Relaxed structures: Ti2GaC

Films of Ti2GaC with (11-20) faces were cut to different thicknesses. Each has the bulk's composition, and bare surfaces. Indices refer to the conventional cell of the ordered crystal (R-3m). The in-plane lattice was held at the bulk's, and all atoms relaxed.

Ti2GaC (R-3m), relaxed in r2SCAN+SOC (our DFT code):
{"group": "R-3m", "cell": {"a": 3.068, "c": 20.012}, "sites": [["C", "3b", 0, 0, 0.5], ["Ga", "3a", 0, 0, 0], ["Ti", "6c", 0, 0, 0.2239]]}

The (11-20) surface of Ti2GaC (R-3m), 4.6 Å film, relaxed in r2SCAN (our DFT code):
12
Lattice="6.9021 -0.0049 0 -1.3595 5.136 0 0 0 16.0444" pbc="T T F"
C 3.451 -0.002 6.546
Ti 1.909 1.299 6.615
Ga -0.68 2.568 6.592
Ti 3.634 3.832 6.615
Ga 0 0 8.022
Ti 4.347 1.128 8.022
C 2.771 2.566 8.022
Ti 1.196 4.003 8.022
Ti 1.909 1.299 9.43
Ti 3.634 3.832 9.43
C 3.451 -0.002 9.498
Ga -0.68 2.568 9.452

The (11-20) surface of Ti2GaC (R-3m), 4.6 Å film, relaxed in PBEsol (GPAW):
12
Lattice="6.8707 -0.0014 0 -1.3508 5.1028 0 0 0 16.0444" pbc="T T F"
C 3.435 -0.001 6.546
Ti 1.904 1.3 6.616
Ga -0.675 2.551 6.582
Ti 3.616 3.801 6.616
Ga 0 0 8.022
Ti 4.328 1.123 8.022
C 2.76 2.551 8.022
Ti 1.192 3.978 8.022
Ti 1.904 1.3 9.428
Ti 3.616 3.801 9.428
C 3.435 -0.001 9.499
Ga -0.675 2.551 9.463

The (11-20) surface of Ti2GaC (R-3m), 4.6 Å film, relaxed in r2SCAN+SOC (our DFT code):
12
Lattice="6.901 -0.0054 0 -1.3597 5.1366 0 0 0 16.0444" pbc="T T F"
C 3.451 -0.003 6.546
Ti 1.908 1.299 6.615
Ga -0.68 2.568 6.591
Ti 3.633 3.833 6.615
Ga 0 0 8.022
Ti 4.346 1.128 8.022
C 2.771 2.566 8.022
Ti 1.195 4.003 8.022
Ti 1.908 1.299 9.43
Ti 3.633 3.833 9.43
C 3.451 -0.003 9.499
Ga -0.68 2.568 9.453

The (11-20) surface of Ti2GaC (R-3m), 6.1 Å film, relaxed in r2SCAN (our DFT code):
16
Lattice="6.9021 -0.0049 0 -1.3595 5.136 0 0 0 17.5667" pbc="T T F"
C 3.451 -0.002 6.536
Ti 1.898 1.27 6.584
Ti 3.645 3.861 6.584
Ga -0.68 2.568 6.742
C 2.771 2.566 7.917
Ga 0 0 8.009
Ti 4.323 1.133 8.01
Ti 1.219 3.998 8.01
C 3.451 -0.002 9.649
Ti 1.899 1.43 9.557
Ga -0.68 2.568 9.558
Ti 3.643 3.701 9.557
Ga 0 0 10.824
Ti 4.324 1.293 10.983
C 2.771 2.566 11.03
Ti 1.218 3.839 10.983

The (11-20) surface of Ti2GaC (R-3m), 6.1 Å film, relaxed in PBEsol (GPAW):
16
Lattice="6.8707 -0.0014 0 -1.3508 5.1028 0 0 0 17.5667" pbc="T T F"
C 3.435 -0.001 6.543
Ti 1.9 1.28 6.583
Ti 3.62 3.821 6.583
Ga -0.675 2.551 6.73
C 2.76 2.551 7.937
Ga 0 0 7.999
Ti 4.305 1.124 8.021
Ti 1.215 3.978 8.021
Ti 1.891 1.426 9.546
Ti 3.629 3.675 9.546
C 3.435 -0.001 9.63
Ga -0.675 2.551 9.567
Ga 0 0 10.836
Ti 4.295 1.27 10.984
C 2.76 2.551 11.024
Ti 1.225 3.832 10.984

The (11-20) surface of Ti2GaC (R-3m), 6.1 Å film, relaxed in r2SCAN+SOC (our DFT code):
16
Lattice="6.901 -0.0054 0 -1.3597 5.1366 0 0 0 17.5667" pbc="T T F"
C 3.451 -0.003 6.536
Ti 1.898 1.271 6.584
Ti 3.644 3.861 6.584
Ga -0.68 2.568 6.742
C 2.771 2.566 7.917
Ga 0 0 8.009
Ti 4.322 1.132 8.01
Ti 1.219 3.999 8.01
C 3.451 -0.003 9.649
Ti 1.899 1.43 9.556
Ga -0.68 2.568 9.558
Ti 3.642 3.701 9.556
Ga 0 0 10.824
Ti 4.324 1.292 10.983
C 2.771 2.566 11.03
Ti 1.218 3.839 10.983

The (11-20) surface of Ti2GaC (R-3m), 7.6 Å film, relaxed in r2SCAN (our DFT code):
20
Lattice="6.9021 -0.0049 0 -1.3595 5.136 0 0 0 19.0889" pbc="T T F"
C 3.451 -0.002 6.527
Ti 1.876 1.258 6.604
Ti 3.667 3.873 6.604
Ga -0.68 2.568 6.733
C 2.771 2.566 7.92
Ti 4.327 1.134 7.989
Ti 1.216 3.997 7.989
Ga 0 0 8.059
C 3.451 -0.002 9.544
Ti 1.922 1.433 9.544
Ga -0.68 2.568 9.544
Ti 3.621 3.699 9.544
Ga 0 0 11.03
Ti 4.327 1.134 11.1
Ti 1.216 3.997 11.1
C 2.771 2.566 11.169
Ga -0.68 2.568 12.356
Ti 1.876 1.258 12.485
Ti 3.667 3.873 12.485
C 3.451 -0.002 12.562

The (11-20) surface of Ti2GaC (R-3m), 7.6 Å film, relaxed in PBEsol (GPAW):
20
Lattice="6.8707 -0.0014 0 -1.3508 5.1028 0 0 0 19.0889" pbc="T T F"
C 3.435 -0.001 6.533
Ti 1.875 1.265 6.608
Ti 3.644 3.837 6.608
Ga -0.675 2.551 6.73
C 2.76 2.551 7.939
Ti 4.308 1.125 7.999
Ti 1.212 3.976 7.999
Ga 0 0 8.058
C 3.435 -0.001 9.544
Ti 1.909 1.427 9.544
Ga -0.675 2.551 9.544
Ti 3.611 3.675 9.544
Ga 0 0 11.031
Ti 4.308 1.125 11.09
Ti 1.212 3.976 11.09
C 2.76 2.551 11.15
Ga -0.675 2.551 12.359
Ti 1.875 1.265 12.48
Ti 3.644 3.837 12.48
C 3.435 -0.001 12.555

The (11-20) surface of Ti2GaC (R-3m), 7.6 Å film, relaxed in r2SCAN+SOC (our DFT code):
20
Lattice="6.901 -0.0054 0 -1.3597 5.1366 0 0 0 19.0889" pbc="T T F"
C 3.451 -0.003 6.528
Ti 1.876 1.259 6.604
Ti 3.666 3.873 6.604
Ga -0.68 2.568 6.73
C 2.771 2.566 7.921
Ti 4.326 1.134 7.989
Ti 1.215 3.997 7.989
Ga 0 0 8.058
C 3.451 -0.003 9.544
Ti 1.921 1.433 9.544
Ga -0.68 2.568 9.544
Ti 3.62 3.699 9.544
Ga 0 0 11.03
Ti 4.326 1.134 11.1
Ti 1.215 3.997 11.1
C 2.771 2.566 11.168
Ga -0.68 2.568 12.358
Ti 1.876 1.259 12.485
Ti 3.666 3.873 12.485
C 3.451 -0.003 12.561

The (11-20) surface of Ti2GaC (R-3m), 9.1 Å film, relaxed in r2SCAN (our DFT code):
24
Lattice="6.9021 -0.0049 0 -1.3595 5.136 0 0 0 20.6111" pbc="T T F"
C 3.451 -0.002 6.527
Ti 1.895 1.271 6.58
Ti 3.648 3.86 6.58
Ga -0.68 2.568 6.688
C 2.771 2.566 7.922
Ga 0 0 7.972
Ti 4.332 1.138 7.99
Ti 1.21 3.994 7.99
Ti 1.904 1.431 9.53
Ti 3.639 3.7 9.53
C 3.451 -0.002 9.55
Ga -0.68 2.568 9.617
Ga 0 0 10.994
Ti 4.319 1.132 11.081
C 2.771 2.566 11.061
Ti 1.224 3.999 11.081
Ti 1.89 1.426 12.621
Ga -0.68 2.568 12.639
Ti 3.652 3.706 12.621
C 3.451 -0.002 12.689
Ga 0 0 13.923
Ti 4.328 1.292 14.031
Ti 1.215 3.839 14.031
C 2.771 2.566 14.084

The (11-20) surface of Ti2GaC (R-3m), 9.1 Å film, relaxed in PBEsol (GPAW):
24
Lattice="6.8707 -0.0014 0 -1.3508 5.1028 0 0 0 20.6111" pbc="T T F"
C 3.435 -0.001 6.537
Ti 1.894 1.277 6.59
Ti 3.626 3.824 6.59
Ga -0.675 2.551 6.701
C 2.76 2.551 7.943
Ga 0 0 7.99
Ti 4.312 1.13 8.005
Ti 1.208 3.971 8.005
Ti 1.896 1.425 9.531
Ti 3.624 3.677 9.531
C 3.435 -0.001 9.552
Ga -0.675 2.551 9.617
Ga 0 0 10.994
Ti 4.299 1.125 11.081
C 2.76 2.551 11.059
Ti 1.221 3.976 11.081
Ti 1.883 1.42 12.606
Ga -0.675 2.551 12.621
Ti 3.637 3.681 12.606
C 3.435 -0.001 12.668
Ga 0 0 13.91
Ti 4.302 1.273 14.021
Ti 1.218 3.829 14.021
C 2.76 2.551 14.074

The (11-20) surface of Ti2GaC (R-3m), 9.1 Å film, relaxed in r2SCAN+SOC (our DFT code):
24
Lattice="6.901 -0.0054 0 -1.3597 5.1366 0 0 0 20.6111" pbc="T T F"
C 3.451 -0.003 6.527
Ti 1.894 1.272 6.58
Ti 3.647 3.86 6.58
Ga -0.68 2.568 6.686
C 2.771 2.566 7.922
Ga 0 0 7.971
Ti 4.332 1.138 7.991
Ti 1.21 3.994 7.991
Ti 1.903 1.431 9.53
Ti 3.638 3.701 9.53
C 3.451 -0.003 9.55
Ga -0.68 2.568 9.616
Ga 0 0 10.995
Ti 4.318 1.132 11.081
C 2.771 2.566 11.061
Ti 1.223 3.999 11.081
Ti 1.889 1.425 12.62
Ga -0.68 2.568 12.64
Ti 3.652 3.706 12.62
C 3.451 -0.003 12.689
Ga 0 0 13.925
Ti 4.327 1.291 14.031
Ti 1.214 3.84 14.031
C 2.771 2.566 14.084
